Relaxed structures from a DFT study of interstitial N in ZnTe (F-43m)

They can include metastable forms and reference structures, such as a clean host or a free molecule. Learned potentials proposed many of the starting structures, and made any amorphous part.

A periodic cell (NTe27Zn27, charge -3), relaxed in r2SCAN+rVV10:
55
Lattice="9.1221 0 -9.1221 0 9.1221 -9.1221 9.1221 9.1221 0" pbc="T T T"
Te 13.706 13.684 -16.948
Te 10.646 10.651 -16.718
Te 16.722 16.723 -16.721
Zn 14.81 12.566 -14.809
Zn 12.566 14.826 -14.807
Te 10.629 7.613 -13.67
Te 13.682 10.431 -13.677
Te 7.63 10.626 -13.663
Te 10.422 13.689 -13.658
N 13.684 13.687 -13.687
Te 16.948 13.677 -13.706
Te 13.686 16.964 -13.687
Zn 12.56 12.574 -12.556
Zn 14.803 14.818 -12.56
Zn 12.161 6.092 -12.157
Zn 6.092 12.159 -12.154
Zn 9.102 9.1 -12.008
Te 7.484 7.471 -10.763
Te 10.701 10.674 -10.704
Te 10.628 4.574 -10.627
Te 13.671 7.614 -10.628
Te 4.582 10.623 -10.617
Te 16.72 10.65 -10.647
Te 7.628 13.648 -10.618
Te 10.643 16.726 -10.646
Te 13.656 13.679 -10.416
Zn 9.123 0.013 -9.119
Zn 6.087 3.042 -9.067
Zn 9.117 6.253 -9.127
Zn 6.236 9.097 -9.144
Zn 12.01 9.102 -9.103
Zn 9.121 11.995 -9.12
Zn 3.016 6.098 -9.05
Te 7.617 4.573 -7.617
Te 4.571 7.615 -7.615
Te 13.662 10.622 -7.632
Te 10.616 13.647 -7.63
Te 10.746 7.479 -7.5
Te 7.54 10.671 -7.541
Zn 9.143 9.099 -6.234
Zn 6.098 0.089 -6.095
Zn 9.073 3.047 -6.081
Zn 0.073 6.093 -6.103
Zn 6.087 6.093 -6.087
Zn 3.031 9.08 -6.088
Zn 12.157 12.159 -6.091
Te 4.561 4.55 -4.563
Te 7.613 7.616 -4.574
Te 10.617 10.62 -4.585
Zn 3.031 0.083 -3.03
Zn 0.061 3.04 -3.037
Zn 9.05 6.1 -3.016
Zn 6.093 9.078 -3.027
Zn 3.038 3.041 -0.053
Zn 6.107 6.096 -0.071

A periodic cell (NTe27Zn27, charge -1), relaxed in r2SCAN+rVV10:
55
Lattice="9.1221 0 -9.1221 0 9.1221 -9.1221 9.1221 9.1221 0" pbc="T T T"
Zn 9.019 9.321 -17.926
Te 13.71 13.685 -16.775
Te 16.587 16.686 -16.712
Te 11.363 11.035 -16.441
N 9.493 10.252 -16.343
Zn 9.103 6.149 -15.25
Zn 12.033 15.035 -15.22
Te 10.671 7.734 -13.848
Te 10.413 13.536 -13.796
Te 16.73 13.719 -13.715
Te 13.508 16.62 -13.697
Te 7.386 10.56 -13.626
Te 13.847 10.649 -13.559
Zn 12.127 6.213 -12.295
Zn 9.115 9.155 -12.254
Zn 12.081 12.186 -12.291
Zn 15.151 15.211 -12.203
Zn 9.236 15.209 -12.134
Te 10.671 4.625 -10.754
Te 7.619 7.579 -10.725
Te 13.679 7.606 -10.675
Te 4.606 10.6 -10.733
Te 10.615 10.636 -10.689
Te 7.604 13.702 -10.664
Te 13.583 13.693 -10.721
Te 16.792 10.711 -10.61
Te 10.56 16.861 -10.495
Zn 9.135 6.086 -9.181
Zn 6.13 9.121 -9.179
Zn 12.143 9.13 -9.161
Zn 9.116 12.178 -9.153
Zn 15.14 12.211 -9.217
Zn 12.132 15.257 -9.156
Te 7.564 4.57 -7.697
Te 4.686 7.519 -7.662
Te 10.636 7.575 -7.633
Te 7.609 10.637 -7.628
Te 13.663 10.644 -7.642
Te 10.627 13.702 -7.625
Zn 8.653 2.627 -6.405
Zn 6.169 6.075 -6.072
Zn 15.046 9.032 -6.056
Zn 3.378 9.1 -6.09
Zn 9.127 9.118 -6.102
Zn 6.093 12.181 -6.096
Zn 12.168 12.191 -6.117
Te 4.554 4.601 -4.597
Te 10.645 10.653 -4.592
Te 7.655 7.596 -4.532
Zn 9.12 12.198 -3.086
Zn 6.048 3.099 -3.044
Zn 12.092 9.099 -3.019
Zn 6.207 9.124 -2.942
Zn 3.136 3.102 -0.254
Zn 6.068 6.076 -0.032

A periodic cell (NTe27Zn27, charge +1), relaxed in r2SCAN+rVV10:
55
Lattice="9.1221 0 -9.1221 0 9.1221 -9.1221 9.1221 9.1221 0" pbc="T T T"
Te 10.779 10.37 -16.934
Te 13.56 13.595 -16.719
Te 16.376 16.613 -16.548
Zn 9.107 6.141 -15.238
Te 10.642 7.613 -13.722
Te 7.595 10.607 -13.704
Te 13.643 10.663 -13.724
Te 10.569 13.667 -13.674
Te 16.698 13.706 -13.718
Te 13.562 16.686 -13.618
Zn 9.124 3.099 -12.213
Zn 6.084 6.095 -12.166
Zn 9.138 9.121 -12.172
Zn 15.097 9.099 -12.223
Zn 12.123 12.161 -12.184
Zn 9.189 15.361 -12.024
Te 16.541 10.758 -10.775
Te 10.642 4.557 -10.677
Te 7.619 7.588 -10.662
Te 13.616 7.6 -10.659
Te 4.729 10.71 -10.684
Te 13.669 13.667 -10.686
Te 10.621 10.652 -10.649
Te 7.643 13.775 -10.595
Te 10.969 16.875 -10.489
Zn 15.035 6.012 -9.134
Zn 9.14 6.083 -9.144
Zn 6.154 9.135 -9.122
Zn 12.122 9.135 -9.122
Zn 17.393 9.088 -9.133
Zn 9.146 12.201 -9.115
Zn 15.117 12.199 -9.102
Zn 3.203 6.043 -9.043
N 0.969 8.6 -8.783
Te 7.625 4.525 -7.647
Te 4.712 7.574 -7.569
Te 10.617 7.601 -7.601
Te 7.63 10.674 -7.597
Te 13.612 10.67 -7.597
Te 10.641 13.755 -7.618
Zn 9.066 2.968 -6.139
Zn 3.03 3.127 -6.088
Zn 12.088 6.053 -6.083
Zn 3.137 9.047 -6.088
Zn 9.136 9.153 -6.077
Zn 6.072 12.174 -6.102
Zn 6.211 6.061 -6.031
Zn 14.998 9.174 -5.965
Te 4.6 4.587 -4.573
Te 10.642 10.699 -4.58
Te 7.654 7.642 -4.508
Zn 3.124 0.202 -3.064
Zn 6.205 3.156 -3.081
Zn 3.026 6.085 -3.087
Zn 3.056 2.99 -0.137

A periodic cell (NTe27Zn27, charge +1, atomic moments summing to 1.3 μB), relaxed in r2SCAN+rVV10:
55
Lattice="9.1221 0 -9.1221 0 9.1221 -9.1221 9.1221 9.1221 0" pbc="T T T"
Zn 12.116 12.162 -18.196
Te 10.639 10.571 -16.723
Te 13.761 13.562 -16.732
Te 16.727 16.65 -16.728
Zn 9.164 12.16 -15.241
Zn 12.385 14.904 -14.984
Te 13.541 17.556 -13.822
Te 10.644 7.543 -13.683
Te 13.684 10.567 -13.68
Te 16.709 13.587 -13.75
N 13.694 15.62 -13.672
Te 7.669 10.662 -13.643
Te 10.637 13.563 -13.608
Zn 15.012 14.99 -12.354
Zn 9.109 15.156 -12.174
Zn 9.06 3.075 -12.112
Zn 9.081 8.994 -12.142
Zn 12.124 12 -12.11
Te 7.475 7.436 -10.766
Te 13.616 13.588 -10.655
Te 10.639 4.538 -10.63
Te 13.692 7.545 -10.638
Te 10.609 10.477 -10.599
Te 16.726 10.579 -10.645
Te 4.597 10.666 -10.567
Te 7.63 13.628 -10.62
Te 10.64 16.652 -10.636
Zn 6.142 3.077 -9.191
Zn 6.098 8.996 -9.161
Zn 9.128 6.09 -9.117
Zn 12.158 8.998 -9.065
Zn 9.128 12.066 -9.117
Zn 6.075 15.152 -9.14
Zn 12.181 15.152 -9.102
Zn 9.121 18.192 -9.123
Te 13.665 10.704 -7.71
Te 7.617 4.538 -7.604
Te 4.558 7.542 -7.6
Te 7.646 10.477 -7.636
Te 10.62 13.633 -7.622
Te 10.782 7.424 -7.464
Zn 6.372 0.304 -6.381
Zn 3.044 3.059 -6.086
Zn 6.09 6.049 -6.08
Zn 9.184 9 -6.09
Zn 3.046 9.07 -6.075
Zn 6.133 11.997 -6.12
Zn 9.14 15.153 -6.06
Te 4.563 4.531 -4.561
Te 7.61 7.545 -4.558
Te 10.545 10.703 -4.583
Zn 6.082 3.058 -3.035
Zn 3.044 6.049 -3.033
Zn 6.084 9.071 -3.042
Zn 2.745 0.303 -2.749

A periodic cell (NTe27Zn27, charge -2, atomic moments summing to 0.7 μB), relaxed in r2SCAN+rVV10:
55
Lattice="9.1221 0 -9.1221 0 9.1221 -9.1221 9.1221 9.1221 0" pbc="T T T"
Te 13.703 13.684 -16.884
Te 10.65 10.636 -16.718
Te 16.718 16.733 -16.72
Zn 14.8 12.474 -14.811
Zn 12.565 14.919 -14.818
Te 10.61 7.586 -13.657
Te 13.685 10.378 -13.683
Te 7.646 10.645 -13.652
Te 10.507 13.682 -13.663
N 13.689 13.727 -13.68
Te 16.868 13.678 -13.706
Te 13.682 17.019 -13.685
Zn 12.576 12.474 -12.553
Zn 14.811 14.919 -12.541
Zn 6.089 12.165 -12.156
Zn 9.105 9.102 -12.012
Te 7.475 7.479 -10.77
Te 10.714 10.692 -10.719
Te 10.618 4.585 -10.624
Te 13.657 7.589 -10.614
Te 4.591 10.643 -10.603
Te 16.718 10.635 -10.648
Te 7.63 13.648 -10.621
Te 10.649 16.733 -10.646
Te 13.663 13.677 -10.477
Zn 9.124 0.006 -9.121
Zn 6.099 3.04 -9.077
Zn 3.002 6.089 -9.067
Zn 9.117 6.267 -9.127
Zn 6.23 9.102 -9.14
Zn 12.012 9.106 -9.109
Zn 9.122 12.001 -9.123
Te 7.627 4.585 -7.62
Te 4.587 7.588 -7.63
Te 13.649 10.638 -7.645
Te 10.613 13.643 -7.627
Te 10.751 7.491 -7.492
Te 7.525 10.692 -7.532
Zn 9.133 9.106 -6.231
Zn 6.114 0.131 -6.111
Zn 9.095 3.045 -6.092
Zn 0.045 6.089 -6.118
Zn 6.082 6.071 -6.08
Zn 3.004 9.023 -6.114
Zn 12.155 12.16 -6.09
Te 4.559 4.54 -4.564
Te 7.634 7.585 -4.587
Te 10.597 10.64 -4.595
Zn 3.009 0.13 -3.012
Zn 0.036 3.042 -3.028
Zn 3.042 6.071 -3.04
Zn 9.083 6.09 -3.005
Zn 6.121 9.021 -3.005
Zn 6.122 6.093 -0.052
Zn 3.026 3.044 -0.038

A periodic cell (NTe27Zn27, atomic moments summing to 0.7 μB), relaxed in r2SCAN+rVV10:
55
Lattice="9.1221 0 -9.1221 0 9.1221 -9.1221 9.1221 9.1221 0" pbc="T T T"
Te 13.755 13.738 -16.762
Te 16.652 16.726 -16.693
N 9.542 10.551 -16.632
Te 11.455 11.113 -16.429
Te 10.652 7.662 -13.775
Te 10.415 13.557 -13.791
Te 7.442 10.534 -13.653
Te 16.731 13.706 -13.696
Te 13.53 16.625 -13.698
Te 13.804 10.649 -13.585
Zn 12.06 12.184 -12.273
Zn 9.112 9.124 -12.198
Zn 15.149 15.202 -12.194
Zn 9.193 15.228 -12.14
Te 4.651 10.569 -10.77
Te 10.661 4.561 -10.701
Te 7.613 7.549 -10.699
Te 13.667 7.598 -10.668
Te 10.612 10.632 -10.68
Te 7.611 13.7 -10.663
Te 13.564 13.693 -10.72
Te 16.722 10.705 -10.626
Te 10.558 16.86 -10.515
Zn 9.13 6.063 -9.152
Zn 6.136 9.106 -9.162
Zn 12.127 9.117 -9.152
Zn 15.088 12.2 -9.201
Zn 12.106 15.241 -9.156
Zn 9.11 12.167 -9.146
Zn 9.016 0.194 -8.906
Te 7.522 4.563 -7.697
Te 4.636 7.534 -7.664
Te 10.621 7.57 -7.625
Te 7.599 10.634 -7.622
Te 13.639 10.629 -7.635
Te 10.624 13.685 -7.623
Zn 8.709 2.741 -6.312
Zn 12.034 5.947 -6.095
Zn 6.121 6.075 -6.075
Zn 15.044 9.042 -6.066
Zn 9.111 9.112 -6.101
Zn 6.105 12.181 -6.095
Zn 12.151 12.172 -6.106
Zn 9.109 15.227 -6.12
Zn 3.317 9.021 -6.014
Te 4.548 4.572 -4.591
Te 7.622 7.59 -4.551
Te 10.63 10.635 -4.587
Zn 6.093 3.093 -3.074
Zn 3.019 6.131 -3.11
Zn 9.116 12.167 -3.075
Zn 6.165 9.095 -2.973
Zn 12.092 9.095 -3.036
Zn 3.308 3.152 -0.301
Zn 6.123 6.131 -0.05

A periodic cell (NTe27Zn27, charge +1, atomic moments summing to 1.3 μB), relaxed in r2SCAN+rVV10:
55
Lattice="9.1221 0 -9.1221 0 9.1221 -9.1221 9.1221 9.1221 0" pbc="T T T"
Te 10.603 10.626 -16.79
Te 13.657 13.685 -16.72
Te 16.682 16.725 -16.724
Zn 9.195 12.1 -15.152
Zn 15.103 12.136 -15.18
Zn 12.158 15.21 -15.183
Zn 18.086 15.165 -15.145
Te 13.554 10.523 -13.795
Te 10.545 7.532 -13.674
Te 7.582 10.643 -13.682
Te 10.654 13.676 -13.66
Te 13.667 16.726 -13.668
Te 16.579 13.65 -13.625
Zn 9.165 9.172 -12.203
Zn 15.112 9.157 -12.191
Zn 18.176 12.177 -12.157
Zn 12.131 6.107 -12.148
Zn 12.193 12.167 -12.149
Zn 9.135 15.171 -12.128
Zn 15.107 15.211 -12.079
Te 10.622 4.541 -10.662
Te 7.685 7.593 -10.708
Te 4.521 10.684 -10.683
Te 16.602 10.685 -10.666
Te 13.654 7.6 -10.646
Te 10.649 10.649 -10.639
Te 7.561 13.686 -10.647
Te 10.564 16.795 -10.646
Te 13.538 13.802 -10.501
Zn 6.375 9.446 -9.416
Zn 18.119 9.186 -9.153
Zn 9.118 12.191 -9.171
Zn 12.141 3.074 -9.107
Zn 9.165 6.082 -9.113
Zn 15.17 6.099 -9.116
Zn 12.155 9.133 -9.112
Zn 15.12 12.227 -9.117
Zn 2.706 6.297 -8.843
Te 5.344 7.414 -7.908
Te 7.708 4.452 -7.611
Te 10.646 7.598 -7.59
Te 13.665 10.644 -7.591
Te 7.64 10.695 -7.553
N 3.435 7.554 -7.471
Te 10.518 13.637 -7.512
Zn 2.839 8.948 -6.207
Zn 9.169 9.134 -6.075
Zn 15.184 9.129 -6.075
Zn 12.151 12.153 -6.083
Zn 6.375 5.875 -5.886
Te 4.529 4.599 -4.596
Te 7.649 7.65 -4.503
Te 10.628 10.668 -4.53
Zn 6.06 3.084 -3.086
Zn 12.149 9.119 -3.053

A periodic cell (NTe27Zn27, charge +1), relaxed in r2SCAN+rVV10:
55
Lattice="9.1221 0 -9.1221 0 9.1221 -9.1221 9.1221 9.1221 0" pbc="T T T"
Te 10.607 10.619 -16.784
Te 13.654 13.682 -16.72
Te 16.681 16.725 -16.728
Zn 9.2 12.096 -15.155
Zn 15.109 12.136 -15.182
Zn 18.092 15.173 -15.147
Te 13.557 10.522 -13.802
Te 10.538 7.542 -13.675
Te 7.578 10.645 -13.683
Te 10.654 13.671 -13.664
Te 13.668 16.725 -13.672
Te 16.584 13.65 -13.629
Zn 12.123 6.117 -12.159
Zn 9.161 9.171 -12.204
Zn 15.108 9.158 -12.189
Zn 12.205 12.167 -12.155
Zn 18.179 12.179 -12.154
Zn 5.993 6.092 -12.084
Zn 9.137 15.162 -12.13
Te 10.627 4.543 -10.665
Te 7.693 7.591 -10.714
Te 4.527 10.671 -10.667
Te 16.6 10.687 -10.665
Te 10.553 16.799 -10.665
Te 13.649 7.599 -10.645
Te 10.646 10.65 -10.643
Te 7.555 13.682 -10.648
Te 13.544 13.802 -10.509
Zn 6.348 9.389 -9.377
Zn 18.122 9.187 -9.153
Zn 9.12 12.193 -9.176
Zn 12.137 3.068 -9.107
Zn 9.162 6.075 -9.115
Zn 15.166 6.099 -9.116
Zn 12.152 9.136 -9.113
Zn 15.121 12.233 -9.115
Zn 2.697 6.343 -8.833
Te 5.345 7.373 -7.896
Te 7.702 4.459 -7.6
Te 10.642 7.599 -7.592
Te 13.662 10.647 -7.592
Te 7.641 10.686 -7.552
N 3.437 7.55 -7.471
Te 10.518 13.639 -7.517
Zn 2.863 8.918 -6.224
Zn 12.157 6.091 -6.066
Zn 9.175 9.137 -6.067
Zn 15.184 9.133 -6.078
Zn 12.155 12.166 -6.083
Zn 6.365 5.913 -5.882
Te 4.53 4.609 -4.593
Te 7.661 7.656 -4.486
Te 10.635 10.675 -4.53
Zn 6.05 3.081 -3.086
Zn 12.154 9.124 -3.056

A periodic cell (NTe27Zn27, atomic moments summing to 0.7 μB), relaxed in r2SCAN+rVV10:
55
Lattice="9.1221 0 -9.1221 0 9.1221 -9.1221 9.1221 9.1221 0" pbc="T T T"
Te 13.599 13.465 -16.827
Te 10.563 10.529 -16.715
Te 16.662 16.574 -16.723
Zn 15.249 12.22 -15.172
Zn 15.192 18.168 -15.228
Te 10.589 7.668 -13.78
Te 13.691 16.562 -13.776
Te 7.56 10.632 -13.748
Te 13.703 10.639 -13.695
Te 10.627 13.643 -13.713
Te 16.891 13.567 -13.531
Zn 9.093 9.164 -12.2
Zn 12.15 12.14 -12.186
Zn 15.236 15.116 -12.205
Zn 12.204 18.097 -12.248
Te 7.498 7.669 -10.718
Te 13.773 7.674 -10.659
Te 4.596 10.502 -10.745
Te 10.63 10.615 -10.664
Te 7.579 13.64 -10.671
Te 13.675 13.645 -10.664
Te 10.636 16.668 -10.663
N 10.709 3.399 -10.627
Te 16.742 10.581 -10.582
Te 10.986 5.356 -10.276
Zn 6.063 9.136 -9.092
Zn 12.154 9.118 -9.134
Zn 9.108 12.141 -9.143
Zn 15.185 12.132 -9.144
Zn 5.983 15.087 -9.129
Zn 12.162 15.176 -9.136
Zn 9.067 18.106 -9.089
Zn 8.882 6.319 -9.043
Te 7.586 4.542 -7.641
Te 4.553 7.57 -7.609
Te 7.598 10.636 -7.595
Te 13.686 10.608 -7.608
Te 10.634 13.647 -7.619
Te 10.617 7.655 -7.545
Zn 12.153 5.959 -6.208
Zn 9.114 3.031 -6.115
Zn 6.061 6.044 -6.088
Zn 3.072 9.148 -6.108
Zn 12.147 12.133 -6.104
Zn 9.102 15.127 -6.053
Zn 9.091 9.159 -6.038
Te 4.513 4.544 -4.56
Te 7.587 7.566 -4.578
Te 10.699 10.573 -4.56
Zn 3.149 6.346 -3.243
Zn 6.063 3.02 -3.065
Zn 9.107 6.051 -3.062
Zn 6.146 9.175 -3.073
Zn 0.249 2.89 -2.797
Zn 2.861 2.669 -0.227

A periodic cell (NTe27Zn27, atomic moments summing to 0.7 μB), relaxed in r2SCAN+rVV10:
55
Lattice="9.1221 0 -9.1221 0 9.1221 -9.1221 9.1221 9.1221 0" pbc="T T T"
Te 10.618 10.651 -16.739
Te 13.669 13.705 -16.717
Te 16.54 16.78 -16.551
Zn 9.077 6.171 -15.205
Zn 12.135 9.139 -15.222
Zn 15.187 12.19 -15.191
Te 10.649 13.588 -13.759
Te 10.618 7.646 -13.675
Te 13.686 10.618 -13.698
Te 16.713 13.713 -13.688
Te 7.543 10.678 -13.648
Te 13.574 16.715 -13.578
Zn 12.156 6.142 -12.164
Zn 9.1 9.177 -12.157
Zn 12.175 12.146 -12.169
Zn 9.099 3.109 -12.143
Zn 6.087 6.096 -12.145
Zn 15.203 9.138 -12.139
Te 10.955 16.464 -10.933
Te 13.775 13.582 -10.655
Te 10.635 4.609 -10.64
Te 7.59 7.631 -10.637
Te 13.663 7.639 -10.621
Te 4.581 10.737 -10.611
Te 10.629 10.674 -10.63
Te 16.72 10.666 -10.645
Te 7.624 13.787 -10.608
N 9.583 16.619 -9.479
Zn 6.112 3.005 -9.066
Zn 12.127 3.096 -9.099
Zn 3.21 5.985 -9.123
Zn 9.111 6.117 -9.115
Zn 15.19 6.158 -9.077
Zn 6.095 9.179 -9.122
Zn 12.156 9.175 -9.098
Zn 9.139 12.239 -9.118
Zn 8.928 0.078 -8.988
Te 7.596 4.583 -7.592
Te 4.576 7.634 -7.619
Te 10.633 7.628 -7.594
Te 7.611 10.699 -7.602
Te 10.621 13.804 -7.628
Te 13.641 10.685 -7.548
Zn 9.071 3.001 -6.108
Zn 3 3.169 -6.108
Zn 6.087 6.129 -6.075
Zn 12.137 6.092 -6.084
Zn 9.129 9.175 -6.084
Zn 5.931 0.031 -5.939
Te 4.557 4.618 -4.553
Te 7.624 7.637 -4.559
Te 10.611 10.745 -4.584
Zn 9.116 5.985 -3.184
Zn 3.039 0.213 -3.045
Zn 6.108 3.158 -2.997

A periodic cell (NTe27Zn27, charge -1), relaxed in r2SCAN+rVV10:
55
Lattice="9.1221 0 -9.1221 0 9.1221 -9.1221 9.1221 9.1221 0" pbc="T T T"
Te 10.585 10.691 -16.749
Te 13.714 13.673 -16.748
Te 16.713 16.745 -16.731
Zn 9.115 6.118 -15.198
Zn 12.13 9.213 -15.249
Zn 15.192 12.168 -15.184
Zn 12.19 15.203 -15.228
Te 10.639 7.628 -13.689
Te 7.61 10.683 -13.709
Te 13.643 10.678 -13.695
Te 10.713 13.622 -13.725
Te 16.716 13.701 -13.683
Te 13.695 16.727 -13.698
Zn 3.096 9.15 -12.151
Zn 15.121 9.084 -12.166
Zn 9.11 9.162 -12.165
Zn 12.176 12.165 -12.18
Zn 9.294 15.21 -12.159
Zn 6.068 6.102 -12.14
Zn 12.056 6.059 -12.09
Te 16.727 10.542 -10.748
Te 7.625 13.768 -10.686
Te 10.557 4.529 -10.596
Te 7.62 7.599 -10.636
Te 13.604 7.585 -10.621
Te 4.617 10.665 -10.625
Te 10.622 10.675 -10.638
Te 13.696 13.651 -10.649
Te 10.706 16.749 -10.619
Zn 6.194 2.997 -9.19
Zn 12.161 3.05 -9.13
Zn 15.187 6.126 -9.142
Zn 6.145 9.144 -9.096
Zn 12.158 9.131 -9.148
Zn 9.066 12.194 -9.14
Zn 12.173 15.162 -9.136
Zn 9.026 6.012 -9.029
Te 10.705 7.572 -7.685
Te 4.485 7.657 -7.68
Te 13.693 10.648 -7.659
Te 7.411 4.581 -7.6
Te 7.637 10.643 -7.55
Te 10.615 13.688 -7.614
Zn 9.044 3.166 -6.18
Zn 12.177 12.173 -6.152
Zn 6.072 0.049 -6.087
Zn 9.316 9.19 -6.119
Zn 5.317 6.71 -5.443
Te 8.145 7.225 -5.008
Te 4.438 4.51 -4.495
Te 10.718 10.69 -4.549
N 6.349 7.858 -4.398
Zn 9.106 12.153 -3.063
Zn 6.123 3.092 -3.042
Zn 0.007 0.015 -0.019

A periodic cell (NTe27Zn27, charge -1), relaxed in r2SCAN+rVV10:
55
Lattice="9.1221 0 -9.1221 0 9.1221 -9.1221 9.1221 9.1221 0" pbc="T T T"
Te 10.644 10.658 -16.798
Te 13.684 13.703 -16.735
Te 16.714 16.739 -16.733
Zn 9.193 12.1 -15.186
Zn 18.116 15.148 -15.132
Te 13.659 10.522 -13.821
Te 10.485 7.591 -13.663
Te 7.585 10.647 -13.681
Te 10.684 13.634 -13.674
Te 13.695 16.71 -13.665
Te 16.606 13.648 -13.62
Zn 12.132 6.149 -12.253
Zn 12.276 12.077 -12.207
Zn 18.23 12.167 -12.175
Zn 9.038 9.068 -12.132
Zn 3.1 9.152 -12.144
Zn 9.204 15.168 -12.119
Zn 15.076 15.12 -12.039
Te 10.653 4.583 -10.704
Te 13.662 7.609 -10.68
Te 10.62 10.608 -10.7
Te 4.583 10.729 -10.672
Te 16.66 10.658 -10.69
Te 7.575 13.693 -10.676
Te 7.561 7.567 -10.622
Te 13.489 13.66 -10.606
Te 10.664 16.763 -10.624
Zn 18.195 9.184 -9.183
Zn 9.106 12.142 -9.217
Zn 15.135 12.241 -9.205
Zn 12.148 3.105 -9.149
Zn 9.132 6.064 -9.132
Zn 15.197 6.122 -9.143
Zn 12.148 9.154 -9.141
Zn 6.143 9.297 -9.14
Zn 2.346 6.677 -8.365
Te 5.085 7.267 -8.022
Te 7.722 4.416 -7.635
Te 10.648 7.594 -7.617
Te 7.666 10.682 -7.587
Te 13.679 10.655 -7.622
Te 10.469 13.584 -7.547
N 3.338 7.398 -6.919
Zn 2.921 9.064 -6.157
Zn 6.065 0.024 -6.085
Zn 3.068 3.095 -6.102
Zn 6.353 6.074 -6.13
Zn 12.156 6.095 -6.063
Zn 9.178 9.145 -6.071
Zn 6.058 12.147 -6.099
Te 4.583 4.696 -4.686
Te 7.711 7.599 -4.516
Te 10.692 10.665 -4.546
Zn 6.033 3.142 -3.156
Zn 6.071 9.116 -3.102

A periodic cell (NTe64Zn64, charge -3), relaxed in r2SCAN+rVV10:
129
Lattice="-12.1628 0 12.1628 0 12.1628 12.1628 -12.1628 12.1628 0" pbc="T T T"
Zn -6.064 6.077 0.077
Zn -9.142 9.146 0.081
Te -4.555 4.549 4.552
Te -7.6 7.598 4.556
Te -10.652 10.636 4.555
Te -13.681 13.681 4.557
Zn -6.063 0.083 6.063
Zn -6.079 6.071 6.074
Zn -0.077 6.069 6.071
Zn -15.127 9.133 6.059
Zn -9.126 9.12 6.077
Zn -12.17 12.159 6.097
Zn -9.139 15.128 6.064
Zn -15.2 15.2 6.095
Te -7.601 4.551 7.601
Te -10.646 7.592 7.6
Te -4.556 7.592 7.599
Te -7.6 10.638 7.602
Te -13.675 10.664 7.615
Te -16.69 13.692 7.615
Te -10.674 13.664 7.613
Te -13.693 16.683 7.617
Zn -9.142 0.081 9.14
Zn -15.13 6.066 9.14
Zn -9.126 6.072 9.124
Zn -12.178 9.123 9.124
Zn -6.078 9.116 9.125
Zn -0.083 9.143 9.138
Zn -9.126 12.175 9.126
Zn -6.064 15.132 9.138
Zn -18.242 15.185 9.124
Zn -15.187 18.235 9.124
Zn -15.254 12.112 9.203
Zn -12.114 15.245 9.195
Te -16.827 10.534 10.537
Te -10.552 16.805 10.549
Te -10.649 4.546 10.647
Te -7.599 7.587 10.648
Te -10.643 10.639 10.647
Te -13.681 13.672 10.64
Te -16.718 16.711 10.644
Te -13.674 7.617 10.673
Te -4.557 10.634 10.651
Te -19.749 13.689 10.674
Te -7.612 13.666 10.672
Te -13.696 19.746 10.674
Zn -15.241 9.221 12.121
Zn -18.158 12.114 12.111
Zn -9.192 15.251 12.112
Zn -12.106 18.172 12.103
Zn -12.172 6.092 12.157
Zn -9.123 9.12 12.177
Zn -12.166 12.176 12.174
Zn -6.099 12.158 12.167
Zn -21.271 15.195 12.164
Zn -15.188 15.187 12.168
Zn -18.237 18.229 12.181
Zn -15.206 21.254 12.173
Zn -12.152 24.301 12.151
Te -13.686 4.553 13.681
Te -16.69 7.623 13.694
Te -10.674 7.605 13.669
Te -13.669 10.638 13.69
Te -19.746 10.672 13.693
Te -7.614 10.662 13.672
Te -22.812 13.675 13.684
Te -16.719 13.673 13.678
Te -10.633 13.677 13.685
Te -4.56 13.678 13.681
Te -19.749 16.676 13.676
Te -13.671 16.712 13.672
Te -7.613 16.689 13.692
Te -16.69 19.732 13.678
Te -10.676 19.747 13.693
Te -13.687 22.796 13.687
Zn -9.137 6.058 15.128
Zn -6.059 9.132 15.126
Zn -15.207 6.095 15.194
Zn -18.239 9.127 15.187
Zn -21.275 12.156 15.199
Zn -15.185 12.178 15.193
Zn -24.31 15.222 15.219
Zn -12.166 15.192 15.19
Zn -6.101 15.195 15.199
Zn -15.246 18.133 15.245
Zn -9.124 18.24 15.185
Zn -12.174 21.255 15.205
Zn -15.219 24.311 15.219
Zn -12.11 9.184 15.256
Zn -9.209 12.101 15.254
Zn -18.17 15.233 15.252
Te -19.761 19.758 16.476
Te -13.7 7.609 16.691
Te -16.716 10.646 16.717
Te -19.756 13.659 16.693
Te -13.673 13.678 16.726
Te -7.619 13.686 16.689
Te -22.798 16.731 16.738
Te -10.642 16.718 16.72
Te -13.679 19.733 16.69
Te -16.732 22.792 16.731
Te -10.529 10.519 16.835
Te -16.814 16.798 16.814
Zn -15.191 9.126 18.239
Zn -12.112 12.102 18.153
Zn -18.239 12.173 18.239
Zn -15.252 15.239 18.176
Zn -9.125 15.183 18.24
Zn -12.18 18.235 18.239
Zn -18.645 18.652 18.641
Zn -20.884 20.903 18.638
Te -13.698 10.669 19.747
Te -10.677 13.686 19.744
Te -16.694 13.661 19.757
Te -19.762 16.481 19.76
Te -13.675 16.682 19.753
Te -23.051 19.769 19.768
N -19.767 19.772 19.766
Te -16.48 19.761 19.761
Te -19.759 23.058 19.769
Zn -20.889 18.649 20.888
Zn -18.641 20.897 20.889
Zn -15.203 12.155 21.273
Zn -12.166 15.19 21.268
Te -13.687 13.672 22.811
Te -16.737 16.735 22.799
Te -22.799 22.793 22.796
Te -19.77 19.771 23.052
Zn -15.224 15.218 24.307
